Trigonal Ge3Si4C5 from first principles

The starting structure is that of C (Fd-3m), with 1/3 of the C replaced by Si and 1/4 of the C replaced by Ge in one ordered arrangement.

How was it computed?
r2SCAN: meta-GGA DFT (VASP), gave the structure
HSE06: hybrid DFT (VASP), at the r2SCAN geometry
PBEsol: plane-wave DFT (VASP), relaxed for itself

Computing times, on virtual CPUs of a shared Intel Xeon server
Method | k-points | One run
r2SCAN (VASP) | 12×12×2 | not given
r2SCAN (GPAW) | 12×12×2 | 5.9 min on 8 CPUs
PBEsol (VASP) | 12×12×2 | not given
OFR2 (VASP) | 12×12×2 | not given
LAK (VASP) | 12×12×2 | not given
HSE06 (VASP) | 12×12×2 | not given
One run is the wall time to compute the 12-atom cell from scratch, at fixed geometry with those k-points, plus any analysis of its bands, orbitals and charges, which differs between methods. HSE06 (VASP) takes its exact exchange from every second k-point along each axis.

A machine-learned potential finds that this structure, once disturbed, distorts and gains at least 178 meV per atom. The formation energy's elemental references include diamond-cubic C. HSE06 tends to make a metal's bands too wide and its moments too large, so a GGA is often nearer to measurement. The density of states is a broadened average over interpolated bands, and can be 20% or more from the value at the Fermi level itself.

What does the calculation predict?
Formation energy (eV/atom): r2SCAN gives 0.659, PBEsol gives 0.594
Volume per atom (Å³): r2SCAN gives 12.65, PBEsol gives 12.47
Density of states within 0.4 eV of E_F (states/eV per atom): r2SCAN gives 0.16, HSE06 gives 0.12, PBEsol gives 0.19

It has no band gap in r2SCAN. It has none in HSE06 either.

What is known of its stability?
At 0 K, the machine-learned potential PET-OMat-S finds it unstable, with imaginary vibration at the zone centre (down to 37i cm⁻¹). In r2SCAN it is unstable against its elements.

Where are the atoms?
data_Ge3Si4C5
_symmetry_space_group_name_H-M 'P3m1'
_symmetry_Int_Tables_number 156
_cell_length_a 3.052
_cell_length_b 3.052
_cell_length_c 18.819
_cell_angle_alpha 90
_cell_angle_beta 90
_cell_angle_gamma 120
loop_
_atom_site_label
_atom_site_fract_x
_atom_site_fract_y
_atom_site_fract_z
C1 0 0 0.0308
C2 0.6667 0.3333 0.2417
C3 0.6667 0.3333 0.3264
C4 0 0 0.4604
C5 0.3333 0.6667 0.4876
Si1 0 0 0.3605
Si2 0.3333 0.6667 0.5912
Si3 0.6667 0.3333 0.847
Si4 0 0 0.9316
Ge1 0.3333 0.6667 0.0706
Ge2 0.3333 0.6667 0.2015
Ge3 0.6667 0.3333 0.7009